Tetragonal Ca2SrSnF8 from first principles

Ca2SrSnF8 was modelled from Ba2PbSnF8 (P4mm; itself made from BaSnF4 by substitution) by replacing Ba by Ca, then replacing Pb by Sr.

PBE+D3(BJ): plane-wave DFT (VASP), gave the structure
HSE06@PBE: hybrid DFT (GPAW), at the PBE+D3(BJ) geometry
PET-MAD-S 1.6+D3(BJ): machine-learned potential, relaxed for itself

Computing times, on virtual CPUs of a shared server
Method | k-points | One run
PBE+D3(BJ) (VASP) | 6×6×3 | not given
HSE06@PBE (GPAW) | 3×3×1 | 98 s on 2 CPUs
PET-MAD-S 1.6+D3(BJ) | n/a | under 1 s on 1 CPU
One run is the wall time to compute the 12-atom cell from scratch, at fixed geometry with those k-points, plus any analysis of its bands, orbitals and charges, which differs between methods.

A machine-learned potential finds that this structure, once disturbed, distorts and gains at least 175 meV per atom. The HSE06@PBE k-mesh misses a band edge, which was reached by a step of 0.66 eV along the PBE+D3(BJ) bands.

The crystal is tetragonal (P4mm). Its primitive cell in POSCAR format:
Ca2SrSnF8
1.0
4.4198 0 0
0 4.4198 0
0 0 9.4922
F Sn Ca Sr
8 1 2 1
Direct
0 0.5 0.8144
0.5 0 0.8144
0.5 0 0.1676
0 0.5 0.1676
0 0.5 0.499
0.5 0 0.499
0 0 0.3352
0.5 0.5 0.6479
0 0 0.1203
0 0 0.6192
0.5 0.5 0.4221
0.5 0.5 0.8933

Property | Method and value
Band gap (eV) | PBE+D3(BJ) gives 3.80, HSE06@PBE gives 4.88
Formation energy (eV/atom) | PBE+D3(BJ) gives −3.337, PET-MAD-S 1.6+D3(BJ) gives −3.586
Volume per atom (Å³) | PBE+D3(BJ) gives 15.45, PET-MAD-S 1.6+D3(BJ) gives 14.77
Harmonic-mean electron mass (m_e) | PBE+D3(BJ) gives 1.299

In PBE+D3(BJ) the gap is indirect; the valence edge is mainly F p and Sn s; the conduction edge is mainly Sn p and F p.

At 0 K, PET-MAD-S 1.6+D3(BJ) finds it unstable, with imaginary vibration at the zone centre (down to 113i cm⁻¹).